Relaxed structures: CdO

A uniaxial stress strained CdO along [001]. Positive strain is tensile. The atoms and the rest of the lattice relaxed, so that the only stress is the imposed one.

CdO (Fm-3m), relaxed in AM05 (Quantum ESPRESSO):
{"group": "Fm-3m", "cell": {"a": 4.706}, "sites": [["Cd", "4a", 0, 0, 0], ["O", "4b", 0, 0, 0.5]]}

CdO (Fm-3m), -0.8% uniaxial strain along [001], relaxed in r2SCAN (our DFT code):
{"group": "I4/mmm", "cell": {"a": 3.337, "c": 4.668}, "sites": [["Cd", "2a", 0, 0, 0], ["O", "2b", 0, 0, 0.5]]}

CdO (Fm-3m), -0.8% uniaxial strain along [001], relaxed in PBEsol (our DFT code):
{"group": "I4/mmm", "cell": {"a": 3.326, "c": 4.653}, "sites": [["Cd", "2a", 0, 0, 0], ["O", "2b", 0, 0, 0.5]]}

CdO (Fm-3m), -0.8% uniaxial strain along [001], relaxed in r2SCAN-L (VASP):
{"group": "I4/mmm", "cell": {"a": 3.361, "c": 4.703}, "sites": [["Cd", "2a", 0, 0, 0], ["O", "2b", 0, 0, 0.5]]}

CdO (Fm-3m), -0.8% uniaxial strain along [001], relaxed in r2SCAN+D3(BJ) (GPAW):
{"group": "I4/mmm", "cell": {"a": 3.325, "c": 4.651}, "sites": [["Cd", "2a", 0, 0, 0], ["O", "2b", 0, 0, 0.5]]}

CdO (Fm-3m), -0.8% uniaxial strain along [001], relaxed in HSE06 (our DFT code):
{"group": "I4/mmm", "cell": {"a": 3.337, "c": 4.668}, "sites": [["Cd", "2a", 0, 0, 0], ["O", "2b", 0, 0, 0.5]]}

CdO (Fm-3m), -0.8% uniaxial strain along [001], relaxed in LDA (SIESTA):
{"group": "I4/mmm", "cell": {"a": 3.296, "c": 4.612}, "sites": [["Cd", "2a", 0, 0, 0], ["O", "2b", 0, 0, 0.5]]}

CdO (Fm-3m), -1.6% uniaxial strain along [001], relaxed in r2SCAN (our DFT code):
{"group": "I4/mmm", "cell": {"a": 3.347, "c": 4.631}, "sites": [["Cd", "2a", 0, 0, 0], ["O", "2b", 0, 0, 0.5]]}

CdO (Fm-3m), -1.6% uniaxial strain along [001], relaxed in PBEsol (our DFT code):
{"group": "I4/mmm", "cell": {"a": 3.336, "c": 4.615}, "sites": [["Cd", "2a", 0, 0, 0], ["O", "2b", 0, 0, 0.5]]}

CdO (Fm-3m), -1.6% uniaxial strain along [001], relaxed in r2SCAN-L (VASP):
{"group": "I4/mmm", "cell": {"a": 3.371, "c": 4.665}, "sites": [["Cd", "2a", 0, 0, 0], ["O", "2b", 0, 0, 0.5]]}

CdO (Fm-3m), -1.6% uniaxial strain along [001], relaxed in r2SCAN+D3(BJ) (GPAW):
{"group": "I4/mmm", "cell": {"a": 3.334, "c": 4.614}, "sites": [["Cd", "2a", 0, 0, 0], ["O", "2b", 0, 0, 0.5]]}

CdO (Fm-3m), -1.6% uniaxial strain along [001], relaxed in HSE06 (our DFT code):
{"group": "I4/mmm", "cell": {"a": 3.347, "c": 4.63}, "sites": [["Cd", "2a", 0, 0, 0], ["O", "2b", 0, 0, 0.5]]}

CdO (Fm-3m), -1.6% uniaxial strain along [001], relaxed in LDA (SIESTA):
{"group": "I4/mmm", "cell": {"a": 3.305, "c": 4.575}, "sites": [["Cd", "2a", 0, 0, 0], ["O", "2b", 0, 0, 0.5]]}

CdO (Fm-3m), -2.4% uniaxial strain along [001], relaxed in r2SCAN (our DFT code):
{"group": "I4/mmm", "cell": {"a": 3.357, "c": 4.593}, "sites": [["Cd", "2a", 0, 0, 0], ["O", "2b", 0, 0, 0.5]]}

CdO (Fm-3m), -2.4% uniaxial strain along [001], relaxed in PBEsol (our DFT code):
{"group": "I4/mmm", "cell": {"a": 3.346, "c": 4.578}, "sites": [["Cd", "2a", 0, 0, 0], ["O", "2b", 0, 0, 0.5]]}

CdO (Fm-3m), -2.4% uniaxial strain along [001], relaxed in AM05 (Quantum ESPRESSO):
{"group": "I4/mmm", "cell": {"a": 3.357, "c": 4.593}, "sites": [["Cd", "2a", 0, 0, 0], ["O", "2b", 0, 0, 0.5]]}

CdO (Fm-3m), -2.4% uniaxial strain along [001], relaxed in r2SCAN-L (VASP):
{"group": "I4/mmm", "cell": {"a": 3.381, "c": 4.627}, "sites": [["Cd", "2a", 0, 0, 0], ["O", "2b", 0, 0, 0.5]]}

CdO (Fm-3m), -2.4% uniaxial strain along [001], relaxed in r2SCAN+D3(BJ) (GPAW):
{"group": "I4/mmm", "cell": {"a": 3.344, "c": 4.576}, "sites": [["Cd", "2a", 0, 0, 0], ["O", "2b", 0, 0, 0.5]]}

CdO (Fm-3m), -2.4% uniaxial strain along [001], relaxed in HSE06 (our DFT code):
{"group": "I4/mmm", "cell": {"a": 3.358, "c": 4.593}, "sites": [["Cd", "2a", 0, 0, 0], ["O", "2b", 0, 0, 0.5]]}

CdO (Fm-3m), -2.4% uniaxial strain along [001], relaxed in LDA (SIESTA):
{"group": "I4/mmm", "cell": {"a": 3.314, "c": 4.538}, "sites": [["Cd", "2a", 0, 0, 0], ["O", "2b", 0, 0, 0.5]]}

CdO (Fm-3m), -2.4% uniaxial strain along [001], other dimensions held, relaxed in r2SCAN (our DFT code):
{"group": "I4/mmm", "cell": {"a": 3.328, "c": 4.593}, "sites": [["Cd", "2a", 0, 0, 0], ["O", "2b", 0, 0, 0.5]]}

CdO (Fm-3m), -2.4% uniaxial strain along [001], other dimensions held, relaxed in PBEsol (our DFT code):
{"group": "I4/mmm", "cell": {"a": 3.316, "c": 4.578}, "sites": [["Cd", "2a", 0, 0, 0], ["O", "2b", 0, 0, 0.5]]}

CdO (Fm-3m), -2.4% uniaxial strain along [001], other dimensions held, relaxed in r2SCAN-L (VASP):
{"group": "I4/mmm", "cell": {"a": 3.352, "c": 4.627}, "sites": [["Cd", "2a", 0, 0, 0], ["O", "2b", 0, 0, 0.5]]}

CdO (Fm-3m), -2.4% uniaxial strain along [001], other dimensions held, relaxed in r2SCAN+D3(BJ) (GPAW):
{"group": "I4/mmm", "cell": {"a": 3.316, "c": 4.576}, "sites": [["Cd", "2a", 0, 0, 0], ["O", "2b", 0, 0, 0.5]]}

CdO (Fm-3m), -2.4% uniaxial strain along [001], other dimensions held, relaxed in HSE06 (our DFT code):
{"group": "I4/mmm", "cell": {"a": 3.327, "c": 4.593}, "sites": [["Cd", "2a", 0, 0, 0], ["O", "2b", 0, 0, 0.5]]}

CdO (Fm-3m), -2.4% uniaxial strain along [001], other dimensions held, relaxed in LDA (SIESTA):
{"group": "I4/mmm", "cell": {"a": 3.288, "c": 4.538}, "sites": [["Cd", "2a", 0, 0, 0], ["O", "2b", 0, 0, 0.5]]}
